Relaxed structures: YNiGe

In YNiGe, one Y atom in 8 was replaced by La or Ta. All runs used one cell of 24 atoms, in which the atoms and the lattice relaxed.

YNiGe (Pnma), relaxed in HSE06:
{"group": "Pnma", "cell": {"a": 6.899, "b": 4.213, "c": 7.267}, "sites": [["Ge", "4c", 0.1962, 0.75, 0.4121], ["Ni", "4c", 0.1912, 0.25, 0.5811], ["Y", "4c", 0.008, 0.75, 0.7927]]}

YNiGe (Pnma), relaxed in HSE12:
{"group": "Pnma", "cell": {"a": 6.885, "b": 4.209, "c": 7.265}, "sites": [["Ge", "4c", 0.1961, 0.75, 0.4123], ["Ni", "4c", 0.1909, 0.25, 0.581], ["Y", "4c", 0.008, 0.75, 0.7924]]}

La substituting for Y in YNiGe (Pnma), 1 in 8, relaxed in r2SCAN:
24
Lattice="-7.0087 -4.2354 0.0073 7.0087 -4.2354 -0.0073 -0.0077 4.2354 7.2578" pbc="T T T"
Ni -4.879 -3.177 0.616
Ni 2.145 -3.177 0.601
Ge -2.131 -3.177 0.673
Ge 4.915 -3.177 0.658
Y -0.066 -5.279 1.503
Y -0.066 -1.074 1.503
Y 3.437 -1.087 2.089
Y -3.572 -1.031 2.096
Ge -5.704 -3.177 2.966
Ni -1.271 -3.177 3.032
Ge 1.404 -3.177 2.995
Ni 5.671 -3.177 3.016
Ni -5.7 -1.053 4.21
Ni 1.309 -1.064 4.203
Ge 5.654 -1.097 4.251
Ge -1.355 -1.02 4.258
La -3.456 -3.177 5.091
Y 3.567 -3.177 5.16
Y 0.048 -3.177 5.746
Y 0.047 1.059 5.781
Ge 2.073 -1.09 6.634
Ge -4.936 -1.028 6.641
Ni 4.891 -1.076 6.681
Ni -2.117 -1.041 6.688

La substituting for Y in YNiGe (Pnma), 1 in 8, relaxed in PBEsol:
24
Lattice="-6.9122 -4.2087 0.0064 6.9122 -4.2087 -0.0064 -0.0067 4.2087 7.191" pbc="T T T"
Ni -4.801 -3.157 0.618
Ni 2.138 -3.157 0.599
Ge -2.128 -3.157 0.664
Ge 4.817 -3.157 0.65
Y -0.07 -5.246 1.468
Y -0.07 -1.067 1.468
Y 3.386 -1.076 2.102
Y -3.526 -1.028 2.108
Ge -5.652 -3.157 2.939
Ni -1.251 -3.157 2.999
Ge 1.365 -3.157 2.964
Ni 5.584 -3.157 2.981
Ni 1.293 -1.057 4.175
Ge 5.599 -1.091 4.217
Ni -5.619 -1.047 4.181
Ge -1.313 -1.013 4.224
La -3.401 -3.157 5.011
Y 3.523 -3.157 5.083
Y 0.055 -3.157 5.715
Y 0.058 1.052 5.751
Ge 2.082 -1.081 6.572
Ni 4.797 -1.066 6.61
Ge -4.831 -1.023 6.578
Ni -2.115 -1.038 6.616

La substituting for Y in YNiGe (Pnma), 1 in 8, relaxed in r2SCAN+rVV10:
24
Lattice="-6.9723 -4.2231 0.0069 6.9723 -4.2231 -0.0069 -0.0072 4.2231 7.2323" pbc="T T T"
Ni -4.848 -3.167 0.616
Ni 2.145 -3.167 0.6
Ge -2.128 -3.167 0.67
Ge 4.88 -3.167 0.656
Y -0.067 -5.264 1.491
Y -0.067 -1.071 1.491
Y 3.419 -1.082 2.093
Y -3.553 -1.03 2.1
Ge -5.682 -3.167 2.955
Ni -1.26 -3.167 3.019
Ge 1.393 -3.167 2.983
Ni 5.638 -3.167 3.003
Ni 1.301 -1.062 4.19
Ge 5.631 -1.096 4.237
Ni -5.672 -1.05 4.197
Ge -1.341 -1.016 4.244
La -3.437 -3.167 5.061
Y 3.55 -3.167 5.133
Y 0.048 -3.167 5.734
Y 0.05 1.056 5.769
Ge 2.071 -1.086 6.611
Ge -4.901 -1.025 6.618
Ni 4.858 -1.072 6.655
Ni -2.114 -1.04 6.662

La substituting for Y in YNiGe (Pnma), 1 in 8, relaxed in HSE06:
24
Lattice="-6.9682 -4.2388 0.0059 6.9682 -4.2388 -0.0059 -0.0062 4.2388 7.2791" pbc="T T T"
Ni -4.848 -3.179 0.615
Ni 2.136 -3.179 0.607
Ge -2.131 -3.179 0.672
Ge 4.876 -3.179 0.653
Y -0.065 -5.284 1.503
Y -0.065 -1.074 1.503
Y 3.417 -1.09 2.099
Y -3.551 -1.03 2.104
Ge -5.684 -3.179 2.982
Ni -1.266 -3.179 3.037
Ge 1.383 -3.179 3.01
Ni 5.639 -3.179 3.025
Ni -5.671 -1.056 4.22
Ni 1.297 -1.064 4.214
Ge 5.637 -1.1 4.26
Ge -1.331 -1.019 4.266
La -3.432 -3.179 5.099
Y 3.55 -3.179 5.175
Y 0.052 -3.179 5.766
Y 0.048 1.06 5.808
Ge 2.08 -1.088 6.658
Ni 4.856 -1.08 6.702
Ge -4.888 -1.032 6.664
Ni -2.112 -1.04 6.708

Ta substituting for Y in YNiGe (Pnma), 1 in 8, relaxed in r2SCAN:
24
Lattice="-6.8662 -4.1857 -0.0058 6.8662 -4.1857 0.0058 0.0062 4.1857 7.1608" pbc="T T T"
Ni 2.165 -3.139 0.542
Ni -4.712 -3.139 0.551
Ge -2.04 -3.139 0.606
Ge 4.789 -3.139 0.636
Y -0.037 -5.258 1.497
Y -0.037 -1.02 1.497
Y -3.472 -1.074 2.12
Y 3.395 -1.019 2.126
Ge 1.352 -3.139 2.922
Ge -5.33 -3.139 3.012
Ni 5.449 -3.139 3.034
Ni -1.498 -3.139 3.084
Ge -1.377 -1.066 4.245
Ni -5.541 -1.046 4.156
Ni 1.325 -1.047 4.162
Ge 5.489 -1.027 4.251
Ta -3.286 -3.139 5.135
Y 3.479 -3.139 5.059
Y 0.081 1.046 5.648
Y 0.083 -3.139 5.677
Ge -4.742 -1.101 6.463
Ni -2.226 -1.134 6.516
Ge 2.124 -0.992 6.469
Ni 4.64 -0.959 6.522

Ta substituting for Y in YNiGe (Pnma), 1 in 8, relaxed in PBEsol:
24
Lattice="-6.771 -4.1571 -0.0033 6.771 -4.1571 0.0033 0.0035 4.1571 7.1201" pbc="T T T"
Ni -4.643 -3.118 0.552
Ge -2.035 -3.118 0.605
Ni 2.114 -3.118 0.56
Ge 4.69 -3.118 0.627
Y -0.042 -5.225 1.463
Y -0.042 -1.011 1.463
Y -3.43 -1.064 2.124
Y 3.341 -1.015 2.128
Ge 1.286 -3.118 2.91
Ge -5.286 -3.118 2.992
Ni -1.433 -3.118 3.034
Ni 5.429 -3.118 3.01
Ni -5.472 -1.037 4.139
Ni 1.299 -1.042 4.142
Ge -1.347 -1.068 4.219
Ge 5.424 -1.011 4.222
Y 3.43 -3.118 5.007
Ta -3.263 -3.118 5.087
Y 0.075 1.039 5.636
Y 0.072 -3.118 5.674
Ge -4.665 -1.095 6.431
Ge 2.106 -0.984 6.434
Ni -2.169 -1.102 6.488
Ni 4.602 -0.977 6.492

Ta substituting for Y in YNiGe (Pnma), 1 in 8, relaxed in r2SCAN+rVV10:
24
Lattice="-6.8296 -4.1717 -0.0056 6.8296 -4.1717 0.0056 0.006 4.1717 7.1444" pbc="T T T"
Ni 2.149 -3.129 0.546
Ni -4.686 -3.129 0.552
Ge -2.037 -3.129 0.604
Ge 4.757 -3.129 0.634
Y -0.037 -5.24 1.485
Y -0.037 -1.018 1.485
Y -3.454 -1.069 2.12
Y 3.376 -1.017 2.125
Ge 1.335 -3.129 2.918
Ge -5.314 -3.129 3.001
Ni 5.438 -3.129 3.027
Ni -1.478 -3.129 3.069
Ni -5.511 -1.044 4.149
Ge -1.367 -1.064 4.235
Ni 1.319 -1.042 4.155
Ge 5.463 -1.022 4.241
Y 3.459 -3.129 5.042
Ta -3.276 -3.129 5.115
Y 0.077 1.043 5.641
Y 0.08 -3.129 5.672
Ge -4.714 -1.098 6.45
Ni -2.207 -1.125 6.503
Ge 2.116 -0.988 6.456
Ni 4.622 -0.961 6.509

Ta substituting for Y in YNiGe (Pnma), 1 in 8, relaxed in HSE06:
24
Lattice="-6.8369 -4.1911 -0.0042 6.8369 -4.1911 0.0042 0.0045 4.1911 7.1623" pbc="T T T"
Ni 2.139 -3.143 0.538
Ni -4.683 -3.143 0.553
Ge -2.045 -3.143 0.609
Ge 4.742 -3.143 0.609
Y -0.043 -5.273 1.497
Y -0.043 -1.013 1.497
Y -3.464 -1.07 2.12
Y 3.373 -1.025 2.124
Ge 1.32 -3.143 2.922
Ge -5.312 -3.143 3.019
Ni 5.432 -3.143 3.032
Ni -1.435 -3.143 3.07
Ni -5.511 -1.047 4.16
Ni 1.326 -1.048 4.164
Ge -1.392 -1.083 4.251
Ge 5.445 -1.013 4.256
Ta -3.295 -3.143 5.142
Y 3.461 -3.143 5.052
Y 0.071 1.048 5.639
Y 0.087 -3.143 5.681
Ge -4.703 -1.109 6.466
Ni -2.192 -1.112 6.536
Ge 2.134 -0.986 6.47
Ni 4.645 -0.984 6.54

Ta substituting for Y in YNiGe (Pnma), 1 in 8, relaxed in HSE12:
24
Lattice="-6.8276 -4.1878 -0.0048 6.8276 -4.1878 0.0048 0.0051 4.1878 7.1515" pbc="T T T"
Ni 2.137 -3.141 0.532
Ni -4.673 -3.141 0.552
Ge -2.044 -3.141 0.607
Ge 4.733 -3.141 0.603
Y -0.044 -5.271 1.499
Y -0.044 -1.011 1.499
Y -3.461 -1.069 2.116
Y 3.367 -1.025 2.12
Ge 1.319 -3.141 2.917
Ge -5.304 -3.141 3.014
Ni 5.419 -3.141 3.028
Ni -1.422 -3.141 3.064
Ge -1.397 -1.086 4.246
Ni -5.5 -1.048 4.153
Ni 1.327 -1.046 4.158
Ge 5.43 -1.008 4.251
Y 3.456 -3.141 5.044
Ta -3.293 -3.141 5.14
Y 0.071 1.047 5.623
Y 0.089 -3.141 5.668
Ge -4.692 -1.109 6.457
Ni -2.188 -1.108 6.53
Ge 2.136 -0.985 6.461
Ni 4.64 -0.986 6.535
